Relaxed structures: GaAlNP

In GaAlNP, every P atom was replaced by As or Sb. Each began in the structure of GaAlNP, and the atoms and the lattice relaxed within its symmetry.

GaAlNP (Cc), relaxed in PBEsol (Quantum ESPRESSO):
{"group": "Cc", "cell": {"a": 7.018, "b": 7.014, "c": 5.957, "beta": 125.5}, "sites": [["Al", "4a", 0.4079, 0.4102, 0.4983], ["Ga", "4a", 0.3447, 0.1545, 0.0017], ["N", "4a", 0.4962, 0.3814, 0.2498], ["P", "4a", 0.0012, 0.3736, 0.2502]]}

GaAlNP (Cc), relaxed in LDA (VASP):
{"group": "Cc", "cell": {"a": 6.967, "b": 6.962, "c": 5.921, "beta": 125.55}, "sites": [["Al", "4a", 0.4083, 0.4105, 0.4983], ["Ga", "4a", 0.3446, 0.1546, 0.0017], ["N", "4a", 0.4965, 0.3808, 0.2498], ["P", "4a", 0.0006, 0.3738, 0.2502]]}

GaAlNP (Cc), relaxed in TM (VASP):
{"group": "Cc", "cell": {"a": 7.007, "b": 7.007, "c": 5.941, "beta": 125.32}, "sites": [["Al", "4a", 0.0929, 0.4108, 0.5036], ["Ga", "4a", 0.1546, 0.1528, 0.9956], ["N", "4a", 0.0044, 0.3826, 0.7511], ["P", "4a", 0.498, 0.3719, 0.7497]]}

GaAlNP (Cc), relaxed in HSE06 (VASP):
{"group": "Cc", "cell": {"a": 7.018, "b": 7.014, "c": 5.954, "beta": 125.43}, "sites": [["Al", "4a", 0.4077, 0.4101, 0.4984], ["Ga", "4a", 0.3447, 0.1542, 0.0016], ["N", "4a", 0.4958, 0.3817, 0.2499], ["P", "4a", 0.0018, 0.3731, 0.2501]]}

GaAlNP (Cc), relaxed in vdW-DF (SIESTA):
{"group": "Cc", "cell": {"a": 7.183, "b": 7.181, "c": 6.096, "beta": 125.14}, "sites": [["Al", "4a", 0.4057, 0.4086, 0.4983], ["Ga", "4a", 0.3466, 0.1517, 0.0018], ["N", "4a", 0.4935, 0.3849, 0.2498], ["P", "4a", 0.0041, 0.3711, 0.2501]]}

GaAlNAs (Cc), relaxed in PBEsol (Quantum ESPRESSO):
{"group": "Cc", "cell": {"a": 7.169, "b": 7.162, "c": 6.051, "beta": 125.66}, "sites": [["Al", "4a", 0.4139, 0.4168, 0.4979], ["As", "4a", 0.0015, 0.3732, 0.2502], ["Ga", "4a", 0.3383, 0.1606, 0.0019], ["N", "4a", 0.4963, 0.3817, 0.2499]]}

GaAlNAs (Cc), relaxed in TM (VASP):
{"group": "Cc", "cell": {"a": 7.159, "b": 7.149, "c": 6.046, "beta": 125.54}, "sites": [["Al", "4a", 0.4141, 0.4166, 0.4988], ["As", "4a", 0.0021, 0.3735, 0.2501], ["Ga", "4a", 0.3383, 0.1609, 0.0007], ["N", "4a", 0.4955, 0.383, 0.2504]]}

GaAlNAs (Cc), relaxed in HSE06 (VASP):
{"group": "Cc", "cell": {"a": 7.168, "b": 7.162, "c": 6.046, "beta": 125.57}, "sites": [["Al", "4a", 0.4135, 0.4165, 0.4981], ["As", "4a", 0.0021, 0.3729, 0.2502], ["Ga", "4a", 0.3386, 0.1601, 0.0019], ["N", "4a", 0.4959, 0.382, 0.2499]]}

GaAlNAs (Cc), relaxed in vdW-DF (SIESTA):
{"group": "Cc", "cell": {"a": 7.371, "b": 7.366, "c": 6.209, "beta": 125.25}, "sites": [["Al", "4a", 0.4119, 0.4157, 0.4978], ["As", "4a", 0.0045, 0.3708, 0.2502], ["Ga", "4a", 0.3401, 0.1579, 0.0022], ["N", "4a", 0.4935, 0.3857, 0.2498]]}

GaAlNSb (Cc), relaxed in LDA (VASP):
{"group": "Cc", "cell": {"a": 7.446, "b": 7.435, "c": 6.221, "beta": 126.07}, "sites": [["Al", "4a", 0.4292, 0.4333, 0.4971], ["Ga", "4a", 0.3235, 0.1749, 0.0027], ["N", "4a", 0.4968, 0.3813, 0.2498], ["Sb", "4a", 0.0006, 0.3737, 0.2504]]}

GaAlNSb (Cc), relaxed in TM (VASP):
{"group": "Cc", "cell": {"a": 7.48, "b": 7.471, "c": 6.238, "beta": 125.8}, "sites": [["Al", "4a", 0.4294, 0.4331, 0.4974], ["Ga", "4a", 0.3223, 0.175, 0.002], ["N", "4a", 0.4962, 0.3831, 0.2497], ["Sb", "4a", 0.0021, 0.3736, 0.2508]]}

GaAlNSb (Cc), relaxed in vdW-DF (SIESTA):
{"group": "Cc", "cell": {"a": 7.739, "b": 7.731, "c": 6.424, "beta": 125.4}, "sites": [["Al", "4a", 0.4249, 0.4302, 0.4965], ["Ga", "4a", 0.327, 0.1706, 0.0037], ["N", "4a", 0.4937, 0.3875, 0.2495], ["Sb", "4a", 0.0045, 0.371, 0.2503]]}

GaAlNAs (Cc), held on the lattice of GaAlNP, relaxed in r2SCAN (VASP):
{"group": "Cc", "cell": {"a": 7.015, "b": 7.012, "c": 5.965, "beta": 125.3}, "sites": [["Al", "4a", 0.4135, 0.4164, 0.4981], ["As", "4a", 0.002, 0.3729, 0.2501], ["Ga", "4a", 0.3387, 0.1602, 0.0019], ["N", "4a", 0.4958, 0.3825, 0.2499]]}

GaAlNAs (Cc), held on the lattice of GaAlNP, relaxed in PBEsol (Quantum ESPRESSO):
{"group": "Cc", "cell": {"a": 7.018, "b": 7.014, "c": 5.957, "beta": 125.5}, "sites": [["Al", "4a", 0.4143, 0.4171, 0.4979], ["As", "4a", 0.0016, 0.3732, 0.2502], ["Ga", "4a", 0.3376, 0.1613, 0.002], ["N", "4a", 0.4965, 0.3814, 0.2499]]}

GaAlNAs (Cc), held on the lattice of GaAlNP, relaxed in TM (VASP):
{"group": "Cc", "cell": {"a": 7.007, "b": 7.008, "c": 5.942, "beta": 125.33}, "sites": [["Al", "4a", 0.086, 0.4172, 0.5028], ["As", "4a", 0.4979, 0.3728, 0.7499], ["Ga", "4a", 0.1623, 0.1613, 0.9969], ["N", "4a", 0.0038, 0.3827, 0.7505]]}

GaAlNAs (Cc), held on the lattice of GaAlNP, relaxed in HSE06 (VASP):
{"group": "Cc", "cell": {"a": 7.018, "b": 7.014, "c": 5.954, "beta": 125.43}, "sites": [["Al", "4a", 0.414, 0.4169, 0.4981], ["As", "4a", 0.0021, 0.3729, 0.2502], ["Ga", "4a", 0.3378, 0.1609, 0.0018], ["N", "4a", 0.4961, 0.3816, 0.2499]]}

GaAlNAs (Cc), held on the lattice of GaAlNP, relaxed in vdW-DF (SIESTA):
{"group": "Cc", "cell": {"a": 7.183, "b": 7.181, "c": 6.096, "beta": 125.13}, "sites": [["Al", "4a", 0.4126, 0.416, 0.4979], ["As", "4a", 0.0042, 0.3712, 0.2501], ["Ga", "4a", 0.3391, 0.1592, 0.0022], ["N", "4a", 0.4942, 0.3849, 0.2498]]}
